Relaxed structures: GdTlSe2

In GdTlSe2, every Tl atom was replaced by K or In. Each began in the structure of GdTlSe2, and the atoms and the lattice relaxed within its symmetry.

GdTlSe2 (R-3m), spin-polarized, relaxed in PBEsol (VASP):
{"group": "R-3m", "cell": {"a": 4.149, "c": 22.772}, "sites": [["Gd", "3b", 0, 0, 0.5], ["Se", "6c", 0, 0, 0.2365], ["Tl", "3a", 0, 0, 0]]}

GdTlSe2 (R-3m), spin-polarized, relaxed in r2SCAN (VASP):
{"group": "R-3m", "cell": {"a": 4.212, "c": 23.194}, "sites": [["Gd", "3b", 0, 0, 0.5], ["Se", "6c", 0, 0, 0.2353], ["Tl", "3a", 0, 0, 0]]}

GdTlSe2 (R-3m), spin-polarized, relaxed in HSE06 (VASP):
{"group": "R-3m", "cell": {"a": 4.216, "c": 23.226}, "sites": [["Gd", "3b", 0, 0, 0.5], ["Se", "6c", 0, 0, 0.2352], ["Tl", "3a", 0, 0, 0]]}

GdKSe2 (R-3m), spin-polarized, relaxed in PBEsol (VASP):
{"group": "R-3m", "cell": {"a": 4.193, "c": 22.646}, "sites": [["Gd", "3b", 0, 0, 0.5], ["K", "3a", 0, 0, 0], ["Se", "6c", 0, 0, 0.2358]]}

GdKSe2 (R-3m), spin-polarized, relaxed in r2SCAN (VASP):
{"group": "R-3m", "cell": {"a": 4.242, "c": 22.834}, "sites": [["Gd", "3b", 0, 0, 0.5], ["K", "3a", 0, 0, 0], ["Se", "6c", 0, 0, 0.2359]]}

GdKSe2 (R-3m), spin-polarized, relaxed in HSE06 (VASP):
{"group": "R-3m", "cell": {"a": 4.243, "c": 22.94}, "sites": [["Gd", "3b", 0, 0, 0.5], ["K", "3a", 0, 0, 0], ["Se", "6c", 0, 0, 0.2356]]}

GdInSe2 (R-3m), spin-polarized, relaxed in r2SCAN (VASP):
{"group": "R-3m", "cell": {"a": 4.179, "c": 23.14}, "sites": [["Gd", "3b", 0, 0, 0.5], ["In", "3a", 0, 0, 0], ["Se", "6c", 0, 0, 0.2366]]}

GdInSe2 (R-3m), spin-polarized, relaxed in HSE06 (VASP):
{"group": "R-3m", "cell": {"a": 4.182, "c": 23.195}, "sites": [["Gd", "3b", 0, 0, 0.5], ["In", "3a", 0, 0, 0], ["Se", "6c", 0, 0, 0.2363]]}

GdKSe2 (R-3m), held on the lattice of GdTlSe2, spin-polarized, relaxed in PBEsol (VASP):
{"group": "R-3m", "cell": {"a": 4.149, "c": 22.773}, "sites": [["Gd", "3b", 0, 0, 0.5], ["K", "3a", 0, 0, 0], ["Se", "6c", 0, 0, 0.2362]]}

GdKSe2 (R-3m), held on the lattice of GdTlSe2, spin-polarized, relaxed in r2SCAN (VASP):
{"group": "R-3m", "cell": {"a": 4.212, "c": 23.193}, "sites": [["Gd", "3b", 0, 0, 0.5], ["K", "3a", 0, 0, 0], ["Se", "6c", 0, 0, 0.2357]]}

GdKSe2 (R-3m), held on the lattice of GdTlSe2, spin-polarized, relaxed in HSE06 (VASP):
{"group": "R-3m", "cell": {"a": 4.217, "c": 23.225}, "sites": [["Gd", "3b", 0, 0, 0.5], ["K", "3a", 0, 0, 0], ["Se", "6c", 0, 0, 0.2355]]}
